Monoclinic SrScAgTe3 from first principles

The starting structure is a calculated one from the Alexandria database (agm005026390).

How was it computed?
r2SCAN: meta-GGA DFT (VASP), gave the structure
HSE06: hybrid DFT (VASP), at the r2SCAN geometry
PBEsol: plane-wave DFT (VASP), relaxed for itself

Computing times, on virtual CPUs of a shared Intel Xeon server
Method | k-points | One run
r2SCAN (VASP) | 3×6×3 | 6.1 min on 4 CPUs
PBEsol (VASP) | 3×6×3 | 6 min on 1 CPU
rSCAN (VASP) | 3×6×3 | 9.4 min on 2 CPUs
PBE0 (VASP) | 2×4×2 | 13 min on 16 CPUs
HSE06 (VASP) | 2×4×2 | 13 min on 16 CPUs
One run is the wall time to compute the 12-atom cell from scratch, at fixed geometry with those k-points, plus any analysis of its bands, orbitals and charges, which differs between methods. Semilocal runs correct the energies, forces and stresses of PBE0 (VASP) and HSE06 (VASP) for a coarse k-mesh, and a single run's time leaves them out.

Spin-orbit coupling is left out of the properties listed below, though the crystal holds Te. The HSE06 k-mesh is coarse, which can put its gap about 0.05 eV off.

Where are the atoms?
data_SrScAgTe3
_symmetry_space_group_name_H-M 'P21/m'
_symmetry_Int_Tables_number 11
_cell_length_a 8.68
_cell_length_b 4.335
_cell_length_c 9.901
_cell_angle_alpha 90
_cell_angle_beta 104.85
_cell_angle_gamma 90
loop_
_atom_site_label
_atom_site_fract_x
_atom_site_fract_y
_atom_site_fract_z
Sc1 0.3229 0.25 0.3356
Sr1 0.7974 0.25 0.2441
Ag1 0.0805 0.75 0.0847
Te1 0.1013 0.75 0.3712
Te2 0.4392 0.25 0.6464
Te3 0.2698 0.25 0.0304

What is known of its stability?
At 0 K, PBEsol finds no imaginary vibration at the zone centre.

What does the calculation predict?
Property | r2SCAN | HSE06 | PBEsol
Band gap (eV) | 0.65 | 1.08 | 0.24
Formation energy (eV/atom) | −1.319 | n/a | −1.126
Volume per atom (Å³) | 30.01 | n/a | 28.37
Bulk modulus (GPa) | 39 | n/a | 40
Harmonic-mean electron mass (m_e) | 0.505 | n/a | n/a
Harmonic-mean hole mass (m_e) | 0.37 | n/a | n/a

In r2SCAN the gap is indirect; the valence edge is mainly Te p and Ag d; the conduction edge is mainly Sc d. PBE0 typically makes a semiconductor's gap 0.5 eV too wide. The hybrid PBE0 in the program VASP disagrees on the band gap, giving 1.74 eV.